Relaxed structures: TiNb4WC4

One point defect at a time was put into TiNb4WC4: Nb vacancy (site 1 of 2); Nb vacancy (site 2 of 2). The perfect cell has 30 atoms. Its lattice was held, and the atoms relaxed.

A neutral Nb vacancy (site 1 of 2) in TiNb4WC4 (P-1), 30-atom cell, relaxed in r2SCAN:
29
Lattice="-0.6613 -3.1294 5.3786 0.6597 -6.2589 -5.3789 6.7698 1.5661 5.3965" pbc="T T T"
Ti 0.36 -4.668 -2.663
C 1.449 -6.265 -1.648
C 1.506 -3.151 -1.645
Nb 2.562 -4.712 -0.583
W 7.387 -4.715 0.027
Nb 4.889 -3.139 0.638
C 1.126 -7.826 1.059
C 1.139 -4.701 1.058
C 1.114 -1.569 1.052
C 5.958 -4.674 1.638
Nb 2.223 -6.274 2.101
Nb 2.198 -3.144 2.084
Nb 2.194 -0.005 2.102
Ti -0.27 -4.717 2.683
Nb 4.602 -4.684 3.249
Nb 4.629 -7.842 3.277
Nb 4.585 -1.508 3.354
C 0.805 -3.133 3.736
C 5.617 -6.255 4.333
C 5.613 -3.125 4.346
C 5.632 0.02 4.357
Nb 1.877 -4.702 4.8
Nb 1.843 -1.599 4.763
W 6.747 -4.685 5.391
W 6.746 -1.546 5.42
Nb 4.22 -3.065 6.009
C 5.262 -4.685 7.023
C 5.312 -1.579 7.036
Ti 6.421 0.007 8.05

A neutral Nb vacancy (site 1 of 2) in TiNb4WC4 (P-1), 30-atom cell, relaxed in PBEsol:
29
Lattice="-0.6568 -3.1082 5.3439 0.6553 -6.2162 -5.344 6.7228 1.5552 5.3614" pbc="T T T"
Ti 0.353 -4.638 -2.649
C 1.443 -6.221 -1.635
C 1.489 -3.126 -1.636
Nb 2.54 -4.673 -0.583
W 7.344 -4.678 0.025
Nb 4.856 -3.121 0.632
C 1.111 -1.558 1.048
C 1.123 -7.771 1.055
C 1.135 -4.67 1.053
C 5.91 -4.654 1.624
Nb 2.206 -6.227 2.092
Nb 2.182 -3.117 2.073
Nb 2.177 -0.005 2.088
Ti -0.271 -4.684 2.668
Nb 4.57 -4.652 3.232
Nb 4.593 -7.794 3.256
Nb 4.551 -1.503 3.324
C 0.798 -3.11 3.71
C 5.579 -6.214 4.304
C 5.575 -3.105 4.314
C 5.581 0.016 4.335
Nb 1.838 -1.586 4.734
Nb 1.864 -4.666 4.766
W 6.705 -4.657 5.358
W 6.702 -1.537 5.379
Nb 4.196 -3.052 5.971
C 5.228 -4.655 6.982
C 5.267 -1.557 6.986
Ti 6.379 0.005 8.005

A neutral Nb vacancy (site 2 of 2) in TiNb4WC4 (P-1), 30-atom cell, relaxed in r2SCAN:
29
Lattice="-0.6613 -3.1294 5.3786 0.6597 -6.2589 -5.3789 6.7698 1.5661 5.3965" pbc="T T T"
Ti 0.372 -4.66 -2.699
C 1.484 -6.255 -1.637
C 1.463 -3.144 -1.612
Nb 2.516 -4.669 -0.6
W 0.065 -6.259 0.046
Nb 4.845 -6.236 0.629
Nb 4.883 -3.118 0.617
C 1.139 -7.818 1.033
C 1.133 -4.708 1.027
C 1.159 -1.574 1.048
C 5.972 -4.678 1.653
Nb 2.184 -3.19 2.065
Nb 2.171 0.018 2.059
Ti -0.298 -4.727 2.671
Ti -0.319 -1.57 2.692
Nb 4.569 -7.816 3.297
Nb 4.635 -4.649 3.34
Nb 4.585 -1.552 3.301
C 0.829 -3.144 3.731
C 5.638 -3.114 4.349
C 5.581 0.019 4.342
C 5.639 -6.264 4.354
Nb 1.883 -4.754 4.729
Nb 1.872 -1.575 4.806
W 6.672 -1.537 5.416
W 6.733 1.524 5.37
Nb 4.21 -3.118 6.013
C 5.325 -4.688 7.045
C 5.29 -1.565 7.043

A neutral Nb vacancy (site 2 of 2) in TiNb4WC4 (P-1), 30-atom cell, relaxed in PBEsol:
29
Lattice="-0.6568 -3.1082 5.3439 0.6553 -6.2162 -5.344 6.7228 1.5552 5.3614" pbc="T T T"
Ti 0.363 -4.634 -2.679
C 1.472 -6.213 -1.629
C 1.462 -3.122 -1.614
Nb 2.496 -4.635 -0.593
W 0.053 -6.218 0.037
Nb 4.818 -6.198 0.621
Nb 4.852 -3.097 0.614
C 1.139 -7.757 1.037
C 1.134 -4.682 1.03
C 1.151 -1.563 1.041
C 5.928 -4.65 1.645
Nb 2.157 0.018 2.048
Nb 2.168 -3.163 2.054
Ti -0.302 -4.688 2.658
Ti -0.319 -1.558 2.674
Nb 4.535 -7.765 3.277
Nb 4.593 -4.622 3.314
Nb 4.551 -1.546 3.278
C 0.821 -3.119 3.708
C 5.596 -6.22 4.322
C 5.599 -3.097 4.317
C 5.548 0.017 4.312
Nb 1.867 -4.717 4.704
Nb 1.858 -1.564 4.772
W 6.694 1.522 5.338
W 6.638 -1.53 5.379
Nb 4.186 -3.102 5.972
C 5.286 -4.657 7.001
C 5.251 -1.553 7
